Relaxed structures from a DFT study of Pt on In's site in In2O3 (Ia-3)

They can include metastable forms and reference structures, such as a clean host or a free molecule. Learned potentials proposed many of the starting structures, and made any amorphous part.

A periodic cell (In31O48Pt, charge +3, net moment 2 μB), relaxed in DD-RSH-CAM:
80
Lattice="0 0 -10.1568 0 10.1568 0 10.1568 0 0" pbc="T T T"
In 2.604 3.004 -10.085
Pt 10.13 10.155 -10.105
O 8.816 8.897 -9.291
O 3.625 1.36 -9.229
O 6.515 3.74 -9.19
O 1.377 6.557 -9.182
O 9.249 1.314 -8.886
O 6.42 0.981 -8.759
O 0.969 3.732 -8.796
O 8.772 6.079 -8.782
O 6.036 6.54 -8.837
O 3.942 8.765 -8.821
O 3.757 4.152 -8.712
O 1.088 9.411 -8.706
In 5.109 2.572 -7.961
In 10.057 7.522 -7.916
In 7.933 0.003 -7.61
In 2.986 0.068 -7.554
In 2.204 5.096 -7.577
In 7.257 5.098 -7.618
In 0.028 2.554 -7.262
In 5.051 7.613 -7.279
O 1.365 0.926 -6.485
O 8.821 4.111 -6.537
O 3.72 6.067 -6.483
O 9.159 8.738 -6.463
O 6.408 9.183 -6.524
O 4.143 1.453 -6.427
O 6.06 3.681 -6.437
O 0.966 6.479 -6.421
O 8.772 1.354 -6.107
O 6.483 6.433 -6.073
O 1.421 3.699 -6.037
O 3.666 8.823 -6.038
In 5.11 0.001 -5.072
In 2.57 2.205 -5.061
In 7.602 2.888 -5.125
In 5.087 5.084 -5.085
In 10.149 5.082 -5.089
In 2.551 7.258 -5.062
In 7.597 7.951 -5.093
In 10.143 10.145 -5.083
O 6.528 1.339 -4.111
O 3.684 3.718 -4.102
O 8.737 6.439 -4.117
O 1.39 8.774 -4.073
O 9.153 3.675 -3.788
O 3.74 0.967 -3.673
O 6.424 4.103 -3.682
O 4.102 6.48 -3.741
O 6.069 8.735 -3.739
O 8.817 9.198 -3.671
O 0.989 1.385 -3.603
O 1.337 6.031 -3.634
In 5.116 2.543 -2.893
In 10.124 7.609 -2.886
In 2.891 5.028 -2.574
In 7.936 5.096 -2.584
In 2.234 10.078 -2.619
In 7.283 10.124 -2.544
In 10.066 2.604 -2.283
In 5.103 7.587 -2.24
O 6.122 1.395 -1.369
O 1.349 3.954 -1.406
O 6.441 6.061 -1.435
O 9.207 6.475 -1.359
O 3.712 9.153 -1.444
O 8.953 0.881 -1.313
O 4.128 3.645 -1.337
O 0.911 8.85 -1.217
O 8.728 3.701 -1.012
O 3.672 6.366 -1.018
O 6.47 8.813 -0.971
O 1.371 1.156 -0.658
In 2.605 7.868 -0.097
In 5.065 0.007 -0.024
In 7.602 2.195 -0.008
In 5.12 5.081 -0.017
In 10.133 5.071 -0.017
In 7.61 7.284 -0.047

A periodic cell (In31O48Pt, charge +2, net moment 1 μB), relaxed in DD-RSH-CAM:
80
Lattice="0 0 -10.1568 0 10.1568 0 10.1568 0 0" pbc="T T T"
In 2.556 2.921 -10.11
O 8.868 8.959 -9.389
O 3.667 1.364 -9.216
O 6.511 3.738 -9.191
O 1.408 6.464 -9.185
O 9.292 1.3 -8.887
O 1.273 9.297 -8.88
O 6.451 0.978 -8.752
O 0.962 3.69 -8.803
O 8.797 6.14 -8.774
O 6.046 6.513 -8.833
O 4.047 8.763 -8.806
O 3.734 4.119 -8.73
In 5.091 2.559 -7.961
In 0.028 7.59 -7.963
In 2.892 0.035 -7.622
In 7.959 0.028 -7.606
In 2.206 5.085 -7.595
In 7.27 5.1 -7.624
In 0.036 2.54 -7.271
In 5.059 7.618 -7.282
O 1.36 0.956 -6.463
O 8.821 4.112 -6.53
O 3.731 6.059 -6.491
O 9.184 8.752 -6.525
O 6.428 9.184 -6.512
O 4.111 1.422 -6.443
O 6.058 3.673 -6.438
O 0.983 6.496 -6.421
O 8.764 1.362 -6.102
O 6.483 6.43 -6.072
O 3.645 8.819 -6.056
O 1.423 3.718 -6.045
In 2.561 2.198 -5.069
In 7.608 2.886 -5.109
In -0.001 5.076 -5.087
In 5.078 5.076 -5.087
In 2.547 7.266 -5.064
In 7.594 7.954 -5.105
In -0.001 10.154 -5.087
In 5.078 10.154 -5.087
O 6.511 1.332 -4.118
O 3.672 3.722 -4.102
O 8.733 6.434 -4.128
O 1.391 8.789 -4.072
O 9.173 3.656 -3.753
O 3.728 0.968 -3.662
O 6.425 4.093 -3.682
O 4.097 6.479 -3.736
O 6.044 8.73 -3.731
O 8.796 9.196 -3.71
O 0.972 1.4 -3.647
O 1.334 6.04 -3.643
In 5.097 2.534 -2.891
In 10.12 7.612 -2.902
In 7.949 5.067 -2.579
In 2.198 10.123 -2.569
In 7.263 10.117 -2.552
In 2.885 5.051 -2.549
In 10.127 2.562 -2.211
In 5.064 7.593 -2.213
O 6.109 1.388 -1.368
O 1.359 4.011 -1.4
O 6.421 6.033 -1.444
O 9.194 6.462 -1.371
O 3.704 9.174 -1.422
O 8.883 0.854 -1.294
O 4.109 3.639 -1.34
O 0.863 8.855 -1.285
O 8.747 3.688 -0.989
O 3.645 6.414 -0.983
O 6.488 8.788 -0.958
O 1.288 1.191 -0.784
In 7.6 7.232 -0.063
Pt -0.001 0 -0.006
In 7.609 2.184 -0.001
In -0.001 5.076 -0.008
In 5.078 5.076 -0.009
In 2.547 7.968 -0.016
In 5.078 10.154 -0.009

A periodic cell (In31O48Pt, charge +1), relaxed in DD-RSH-CAM:
80
Lattice="0 0 -10.1568 0 10.1568 0 10.1568 0 0" pbc="T T T"
In 7.623 2.18 -10.152
In 2.53 2.878 -10.135
O 8.852 8.883 -9.281
O 3.671 1.351 -9.198
O 6.508 3.731 -9.187
O 1.413 6.449 -9.184
O 9.277 1.308 -8.883
O 1.269 9.279 -8.859
O 0.96 3.673 -8.806
O 8.8 6.099 -8.757
O 6.051 6.513 -8.823
O 4.056 8.754 -8.804
O 6.448 0.975 -8.744
O 3.726 4.106 -8.738
In 5.086 2.55 -7.959
In 0.007 7.623 -7.976
In 2.875 0.021 -7.629
In 2.199 5.088 -7.609
In 7.272 5.092 -7.621
In 7.975 10.149 -7.626
In 0.023 2.531 -7.279
In 5.063 7.618 -7.276
O 1.351 0.96 -6.487
O 8.819 4.105 -6.516
O 3.73 6.058 -6.492
O 9.18 8.742 -6.451
O 6.425 9.183 -6.511
O 4.104 1.419 -6.432
O 6.057 3.666 -6.428
O 0.971 6.507 -6.427
O 8.753 1.355 -6.101
O 1.42 3.729 -6.053
O 6.489 6.425 -6.061
O 3.642 8.82 -6.055
In 10.156 0 -5.081
In 2.548 2.2 -5.073
In 7.618 2.883 -5.094
In 5.077 5.078 -5.081
In 10.156 5.078 -5.08
In 2.537 7.274 -5.067
In 7.606 7.956 -5.089
In 5.078 10.155 -5.081
O 6.512 1.336 -4.108
O 3.666 3.73 -4.102
O 8.736 6.429 -4.108
O 1.401 8.801 -4.059
O 3.731 0.973 -3.653
O 0.975 1.414 -3.71
O 9.183 3.649 -3.733
O 6.425 4.099 -3.669
O 4.097 6.489 -3.734
O 6.049 8.735 -3.731
O 8.804 9.196 -3.675
O 1.335 6.053 -3.645
In 5.092 2.538 -2.886
In 10.132 7.627 -2.88
In 7.956 5.07 -2.552
In 2.181 0.008 -2.536
In 2.882 5.063 -2.541
In 7.276 10.132 -2.535
In 10.148 2.532 -2.184
In 5.068 7.607 -2.203
O 6.098 1.401 -1.358
O 1.355 4.056 -1.404
O 6.427 6.05 -1.423
O 9.196 6.484 -1.354
O 3.706 9.181 -1.417
O 8.88 0.879 -1.312
O 4.104 3.642 -1.339
O 0.876 8.854 -1.273
O 8.741 3.707 -0.979
O 3.648 6.424 -0.976
O 6.483 8.804 -0.963
O 1.306 1.273 -0.881
In 5.077 -0.001 -0.003
Pt 10.149 0.007 -0.004
In 5.077 5.077 -0.002
In 10.155 5.077 -0.002
In 7.625 7.278 -0.026
In 2.533 7.974 -0.011

A periodic cell (In31O48Pt, net moment 1 μB), relaxed in DD-RSH-CAM:
80
Lattice="0 0 -10.1568 0 10.1568 0 10.1568 0 0" pbc="T T T"
In 2.531 2.88 -10.138
O 8.852 8.881 -9.286
O 3.67 1.349 -9.207
O 6.508 3.732 -9.19
O 1.417 6.448 -9.188
O 9.277 1.302 -8.891
O 1.273 9.276 -8.861
O 0.957 3.669 -8.813
O 8.801 6.099 -8.763
O 6.053 6.516 -8.829
O 4.055 8.751 -8.811
O 6.449 0.975 -8.748
O 3.73 4.107 -8.74
In 5.086 2.548 -7.964
In 0.009 7.617 -7.978
In 2.882 0.025 -7.633
In 2.2 5.084 -7.614
In 7.274 5.093 -7.627
In 7.97 10.146 -7.627
In 0.026 2.53 -7.283
In 5.061 7.616 -7.282
O 1.351 0.956 -6.494
O 8.821 4.101 -6.526
O 3.73 6.056 -6.496
O 9.179 8.737 -6.458
O 6.421 9.18 -6.517
O 4.109 1.421 -6.434
O 6.057 3.666 -6.435
O 0.974 6.506 -6.43
O 8.754 1.352 -6.108
O 1.424 3.729 -6.056
O 6.487 6.423 -6.067
O 3.638 8.818 -6.062
In 2.551 2.199 -5.079
In 7.617 2.88 -5.104
In -0.001 5.077 -5.087
In 5.078 5.076 -5.087
In 2.537 7.272 -5.069
In 7.605 7.953 -5.096
In 0 10.154 -5.087
In 5.078 10.154 -5.087
O 6.518 1.333 -4.112
O 3.668 3.728 -4.107
O 8.731 6.424 -4.118
O 1.401 8.8 -4.064
O 3.734 0.973 -3.656
O 0.976 1.414 -3.715
O 9.181 3.646 -3.743
O 6.426 4.096 -3.677
O 4.098 6.485 -3.739
O 6.047 8.729 -3.74
O 8.804 9.196 -3.679
O 1.335 6.051 -3.647
In 5.095 2.536 -2.891
In 10.129 7.621 -2.892
In 7.955 5.068 -2.559
In 2.186 0.007 -2.546
In 2.882 5.059 -2.546
In 7.273 10.126 -2.54
In 10.147 2.536 -2.195
In 5.069 7.603 -2.21
O 6.1 1.4 -1.363
O 1.354 4.054 -1.411
O 6.425 6.045 -1.433
O 9.199 6.483 -1.361
O 3.708 9.178 -1.425
O 8.882 0.877 -1.313
O 4.103 3.636 -1.344
O 0.879 8.851 -1.282
O 8.739 3.705 -0.986
O 3.648 6.42 -0.983
O 6.485 8.802 -0.966
O 1.303 1.272 -0.887
In 7.619 2.184 0.001
In 0 5.077 -0.008
In 5.078 5.076 -0.008
In 7.625 7.271 -0.036
In 2.537 7.968 -0.018
In 5.078 10.154 -0.008
Pt 10.155 10.154 -0.009

A periodic cell (In31O48Pt, charge +3, net moment 2 μB), relaxed in HSE06:
80
Lattice="0 0 -10.1568 0 10.1568 0 10.1568 0 0" pbc="T T T"
Pt 0.017 0.014 -10.12
In 7.596 2.201 -10.147
In 2.569 2.961 -10.102
O 8.834 8.934 -9.325
O 3.634 1.346 -9.231
O 6.516 3.748 -9.186
O 1.39 6.545 -9.184
O 9.286 1.325 -8.892
O 0.956 3.725 -8.8
O 8.784 6.104 -8.77
O 6.035 6.54 -8.84
O 3.974 8.758 -8.817
O 1.13 9.41 -8.774
O 6.431 0.984 -8.749
O 3.742 4.133 -8.716
In 5.093 2.572 -7.955
In 10.098 7.563 -7.924
In 7.94 0.007 -7.607
In 2.94 0.051 -7.578
In 2.206 5.096 -7.583
In 7.263 5.104 -7.616
In 0.028 2.558 -7.262
In 5.049 7.614 -7.283
O 1.351 0.935 -6.481
O 8.823 4.115 -6.535
O 3.727 6.062 -6.493
O 9.164 8.739 -6.464
O 6.405 9.183 -6.531
O 4.125 1.445 -6.432
O 6.055 3.669 -6.43
O 0.97 6.499 -6.418
O 8.762 1.353 -6.109
O 6.485 6.426 -6.07
O 1.428 3.713 -6.037
O 3.642 8.826 -6.045
In 2.571 2.206 -5.065
In 7.604 2.883 -5.116
In 5.081 5.08 -5.085
In 10.151 5.081 -5.085
In 2.547 7.265 -5.059
In 7.59 7.946 -5.095
In 5.094 10.156 -5.083
In 10.143 10.15 -5.077
O 6.53 1.327 -4.114
O 3.674 3.724 -4.103
O 8.726 6.43 -4.12
O 1.393 8.787 -4.064
O 9.169 3.653 -3.771
O 3.744 0.968 -3.658
O 6.422 4.099 -3.675
O 4.1 6.484 -3.743
O 6.053 8.723 -3.744
O 8.812 9.203 -3.665
O 0.986 1.396 -3.624
O 1.329 6.035 -3.629
In 5.113 2.54 -2.889
In 10.122 7.607 -2.893
In 2.885 5.035 -2.564
In 7.94 5.079 -2.58
In 2.23 10.105 -2.59
In 7.266 10.114 -2.55
In 10.105 2.583 -2.248
In 5.091 7.579 -2.233
O 6.134 1.397 -1.362
O 1.345 3.993 -1.407
O 6.433 6.045 -1.439
O 9.206 6.476 -1.355
O 3.716 9.154 -1.437
O 8.969 0.831 -1.3
O 4.119 3.626 -1.334
O 0.892 8.864 -1.238
O 8.733 3.68 -0.994
O 3.653 6.372 -1.001
O 6.481 8.807 -0.964
O 1.368 1.174 -0.703
In 2.592 7.902 -0.07
In 5.099 5.075 -0.013
In 10.14 5.081 -0.009
In 7.608 7.271 -0.045
In 5.075 10.156 -0.016

A periodic cell (In31O48Pt, charge +3, net moment 2 μB), relaxed in DD-RSH-CAM:
80
Lattice="0 0 -10.1568 0 10.1568 0 10.1568 0 0" pbc="T T T"
In 2.538 2.889 -10.119
O 8.72 9.043 -9.464
O 3.678 1.345 -9.188
O 6.506 3.747 -9.18
O 1.39 6.577 -9.155
O 9.226 1.365 -8.919
O 0.959 3.743 -8.796
O 8.779 6.157 -8.767
O 6.017 6.5 -8.833
O 3.945 8.746 -8.811
O 1.069 9.457 -8.756
O 6.43 0.984 -8.749
O 3.724 4.099 -8.732
In 5.088 2.563 -7.952
In 10.147 7.444 -7.821
In 2.986 0.061 -7.564
In 2.237 5.048 -7.565
In 7.256 5.089 -7.604
In 7.896 0.092 -7.547
In 0.03 2.562 -7.284
In 5.047 7.601 -7.275
O 9.168 8.765 -6.584
O 1.356 0.917 -6.536
O 8.83 4.122 -6.524
O 3.736 6.051 -6.479
O 6.414 9.181 -6.493
O 4.137 1.435 -6.398
O 6.065 3.664 -6.431
O 1.012 6.438 -6.362
O 8.78 1.372 -6.096
O 6.485 6.428 -6.071
O 1.428 3.686 -6.041
O 3.667 8.812 -6.036
In 0.023 0.004 -5.089
In 2.567 2.189 -5.055
In 7.617 2.892 -5.094
In 5.089 5.064 -5.077
In 7.59 7.939 -5.091
In 0.018 5.037 -5.04
In 2.57 7.263 -5.026
In 5.089 10.148 -5.044
O 6.531 1.328 -4.109
O 3.681 3.717 -4.101
O 8.746 6.427 -4.124
O 1.401 8.791 -4.051
O 0.995 1.405 -3.703
O 9.186 3.638 -3.74
O 6.434 4.086 -3.676
O 4.115 6.471 -3.735
O 6.071 8.723 -3.712
O 8.812 9.191 -3.732
O 3.742 0.961 -3.638
O 1.346 6.041 -3.621
In 5.105 2.527 -2.887
In 10.129 7.614 -2.899
In 2.895 5.024 -2.557
In 7.961 5.06 -2.581
In 7.286 10.122 -2.557
In 2.196 -0.001 -2.544
In 0.011 2.564 -2.203
In 5.091 7.58 -2.23
O 6.411 6.012 -1.453
O 8.918 0.898 -1.364
O 6.124 1.382 -1.362
O 1.364 4.056 -1.39
O 9.192 6.49 -1.358
O 3.73 9.149 -1.435
O 4.107 3.606 -1.334
O 0.901 8.878 -1.227
O 8.744 3.721 -0.989
O 3.669 6.369 -1.005
O 6.522 8.798 -0.926
O 1.288 1.281 -0.837
In 7.552 7.17 -0.073
In 2.603 7.89 -0.102
In 5.074 0.003 -0.017
Pt 10.104 0.079 -0.029
In 7.592 2.226 -0.016
In 5.069 5.038 -0.011
In 0.007 5.092 -0.027
